Magnetic moments of Zr3Ru2FeAs3 (Ima2)

The starting structure is that of ZrRuGe (Ima2), with the Ru on one of its sites replaced by Fe, and Ge replaced by As.

Method
VASP relaxed the atoms and the lattice in PBE, with PBE PAW potentials (Fe_pv, As, Zr_sv, Ru_pv), a 520 eV cutoff, Gaussian smearing of 0.1 eV and 5×5×5 k-points along the computed cell's own vectors. The spins are collinear and spin–orbit coupling is left out, so no moment has an orbital part. An atom's moment is the part within a sphere round it, so the atoms' moments needn't add up to the cell's. In a test, such moments on V to Ni lay typically 0.2 to 0.4 μB from measured ordered moments. In a test, a search of spin orders like the one below ended with antiparallel spins for three in four known antiferromagnets, and with parallel ones for seven in eight ferromagnets.

Computing times, on virtual CPUs of a shared Intel Xeon server
Method | k-points | Work | Runs | Total CPU time
PBE (VASP) | 5×5×5 | 1 cell of 18 atoms, relaxed | 5 | 3.7 h
A total includes any relaxation, mostly from another method's geometry, and further runs for band edges, spin states, other properties or references, whose cells and meshes can differ.

The PBE formation energy is against the pure elements, each relaxed by the same method, and has no fitted corrections. In a test on known compounds, such values lay typically 0.05 eV per atom from measured enthalpies, and over 0.18 in one case of ten. It doesn't show whether the crystal is stable against other compounds.

Structure
The crystal is orthorhombic, Ima2 (No. 46), with a = 7.451 Å, b = 11.656 Å, c = 6.790 Å. These and the sites are of the conventional cell, and the computed one has 18 atoms.

Element | Site | Position | Spin moment in PBE (μB)
Fe | 4a | 0, 0, 0.7502 | 1.95
As | 8c | 0.5043, 0.1656, 0.0010 | 0.00
As | 4b | 1/4, 0.4770, 0.0044 | 0.01
Zr | 4b | 1/4, 0.2863, 0.2208 | 0.03
Zr | 4b | 1/4, 0.6963, 0.2047 | −0.04
Zr | 4b | 1/4, 0.0019, 0.0908 | −0.02
Ru | 8c | 0.5284, 0.1238, 0.3785 | 0.10

Results
Property | Method and value
Net spin moment of the 18-atom cell | PBE gives 4.16 μB
Formation energy | PBE gives −0.817 eV/atom
Volume | PBE gives 16.38 Å³ per atom

In PBE the state given has parallel spins, and no gap or one of under 0.1 eV. Its spins started with sizes of 3 μB on Fe. The crystal was first relaxed from a start with parallel spins, and one other pattern of signs was then tried at that geometry. The first state is the one given. The other had antiparallel spins that cancel, and lay 9 meV per atom of Fe above it. So small a difference leaves the true order open. The relaxation kept the symmetry of the atoms and their starting spins. Any distortions of under 0.02 Å were then averaged out.